Tetragonal Li2TaNbO6 from first principles

This crystal was modelled from KNbO3 (P4mm) by replacing K by Li, then replacing 50% of the Nb by Ta in an ordered pattern.

The geometry is from PBEsol (VASP, 520 eV cutoff) under symmetry constraints. Single-point runs followed with the hybrid PBE0@PBE (GPAW) and r2SCAN (VASP). Values from the machine-learned potential SevenNet-0 follow a separate relaxation.

Computing times, on virtual CPUs of a shared server
Method | k-points | One run
PBEsol (VASP) | 6×6×6 | not given
r2SCAN (VASP) | 6×6×6 | not given
PBE0@PBE (GPAW) | 3×3×3 | 2.6 min on 2 CPUs
SevenNet-0 | n/a | under 1 s on 1 CPU
One run is the wall time to compute the 10-atom cell from scratch, at fixed geometry with those k-points, plus any analysis of its bands, orbitals and charges, which differs between methods.

Property | Method and value
Band gap (eV) | PBEsol gives 1.90, PBE0@PBE gives 4.58, r2SCAN gives 2.40
Formation energy (eV/atom) | PBEsol gives −2.654, SevenNet-0 gives −2.558
Volume per atom (Å³) | PBEsol gives 12.34, SevenNet-0 gives 12.87

In PBEsol the gap is direct in this ordered cell; the valence edge is mainly O p; the conduction edge is mainly Nb d and Ta d.

A sample of this composition has been made, with a cell that fits R3c (Buryy et al., 2021).

At 0 K, PBEsol finds it unstable, with imaginary vibration at the zone centre (down to 74i cm⁻¹).

data_Li2TaNbO6
_symmetry_space_group_name_H-M 'I4mm'
_symmetry_Int_Tables_number 107
_cell_length_a 5.533
_cell_length_b 5.533
_cell_length_c 8.061
_cell_angle_alpha 90
_cell_angle_beta 90
_cell_angle_gamma 90
loop_
_atom_site_label
_atom_site_fract_x
_atom_site_fract_y
_atom_site_fract_z
O1 0.25 0.25 0.452
O2 0 0 0.216
O3 0 0 0.7141
Li1 0 0.5 0.3585
Ta1 0 0 0.9899
Nb1 0 0 0.4898

Li has 4 O at 2.10 Å; Ta has 6 O at 1.82 to 2.22 Å; Nb has 6 O at 1.81 to 2.21 Å.